Computed properties of Ta5Ru (C2/m)

The starting structure is a calculated one from the Alexandria database (agm003201043).

How was it computed?
r2SCAN: meta-GGA DFT (VASP), gave the structure
PBEsol: plane-wave DFT (VASP), relaxed for itself
MACE-MPA-0: machine-learned potential, relaxed for itself

Computing times, on virtual CPUs of a shared Intel Xeon server
Method | k-points | One run
r2SCAN (VASP) | 12×12×6 | not given
r2SCAN (GPAW) | 12×12×6 | 9.1 min on 8 CPUs
PBEsol (VASP) | 12×12×6 | not given
MACE-MPA-0 | n/a | under 1 s on 1 CPU
PBEsol+DMFT (w2dynamics) | 12×12×6 | not given
One run is the wall time to compute the 6-atom cell from scratch, at fixed geometry with those k-points, plus any analysis of its bands, orbitals and charges, which differs between methods. DMFT's k-points and times are for primitive cells, which can have fewer atoms, and one run covers its bands and all the iterations of its loop.

The density of states is a broadened average over interpolated bands, and can be 20% or more from the value at the Fermi level itself. The k-mesh alone can make changes of about 3% in the density of states, so its trend here is hardly resolved.

Where are the atoms?
Monoclinic, C2/m (No. 12), with a = 10.333 Å, b = 3.247 Å, c = 6.504 Å, β = 109.0°
Ru 2c (0, 0, 1/2)
Ta 2a (0, 0, 0), 4i (0.3356, 0, 0.172), 4i (0.6622, 0, 0.336)

What is known of its stability?
At 0 K, MACE-MPA-0 finds no imaginary vibration in a supercell of 48 atoms.

What does the calculation predict?
Property | Method and value
Formation energy (eV/atom) | r2SCAN gives −0.223, PBEsol gives −0.195, MACE-MPA-0 gives −0.196
Volume per atom (Å³) | r2SCAN gives 17.19, PBEsol gives 16.82, MACE-MPA-0 gives 17.40
Bulk modulus (GPa) | MACE-MPA-0 gives 253
Density of states at E_F (states/eV per atom) | r2SCAN gives 0.67, PBEsol gives 0.68

It has no band gap in r2SCAN, and the states at the Fermi level are mainly Ta d. Dynamical mean-field theory (PBEsol+DMFT in w2dynamics; U = 4.7 eV and J = 0.62 eV on Ru d) describes the paramagnet at 600 K. Such results depend on U and J. The paramagnet is a Fermi liquid. It has a mass enhancement of 1.0 and no large unscreened d moment.